Tetragonal Cu8SnSi from first principles

Cu8SnSi was derived from Cu4Si (I4/m) by replacing 50% of the Si by Sn in an ordered pattern.

r2SCAN: meta-GGA DFT (our DFT code), gave the structure
HSE06: hybrid DFT (our DFT code), relaxed for itself
PBEsol: plane-wave DFT (our DFT code), relaxed for itself
RPA@r2SCAN: random-phase approximation (VASP), at the r2SCAN geometry

Computing times, on virtual CPUs of a shared AMD EPYC server
Method | k-points | One run
r2SCAN (our DFT code) | 8×5×5 | 46 s on 1 CPU
r2SCAN (VASP) | 8×5×5 | not given
PBEsol (our DFT code) | 8×5×5 | 34 s on 1 CPU
r2SCAN+SOC (our DFT code) | 8×5×5 | 76 s on 2 CPUs
HSE06 (our DFT code) | 8×5×5 | 62 s on 6 CPUs
RPA@r2SCAN (VASP) | n/a | not given
One run is the wall time to compute the 10-atom cell from scratch, at fixed geometry with those k-points, plus any analysis of its bands, orbitals and charges, which differs between methods. The RPA's time for a cell covers about twenty starts of its program, on the primitive cell and several k-meshes, which count as one run.

The RPA's numerical error is about 5 meV per atom in a crystal with a clear gap and 15 in one without, or at times three times that, so it doesn't resolve smaller differences. HSE06 tends to make a metal's bands too wide and its moments too large, so a GGA is often nearer to measurement. The density of states is a broadened average over interpolated bands, and can be 20% or more from the value at the Fermi level itself.

Tetragonal, P4/m (No. 83), with a = 5.790 Å, c = 3.734 Å
Sn 1a (0, 0, 0)
Si 1d (1/2, 1/2, 1/2)
Cu 4j (0.409, 0.204, 0), 4k (0.119, 0.315, 1/2)

Property | r2SCAN | HSE06 | PBEsol | RPA@r2SCAN
Formation energy (eV/atom) | 0.004 | −0.034 | −0.038 | −0.025
Volume per atom (Å³) | 12.52 | 12.94 | 12.37 | n/a
Bulk modulus (GPa) | n/a | 124 | 151 | n/a
Density of states within 0.4 eV of E_F (states/eV per atom) | 0.24 | 0.19 | 0.26 | n/a

It has no band gap in r2SCAN. It has none in HSE06 either. With 11×7×7 k-points in place of 8×5×5, r2SCAN gives a density of states within 0.4 eV of E_F of 0.26 states/eV per atom.

At 0 K, r2SCAN finds no imaginary vibration at the zone centre. Its r2SCAN energy of mixing from Cu4Si and Cu4Sn in the I4/m structure is +6 meV/atom. In RPA@r2SCAN (VASP), at the r2SCAN geometry, this crystal's energy of mixing from Cu4Si and Cu4Sn in the I4/m structure is 2.5 meV/atom.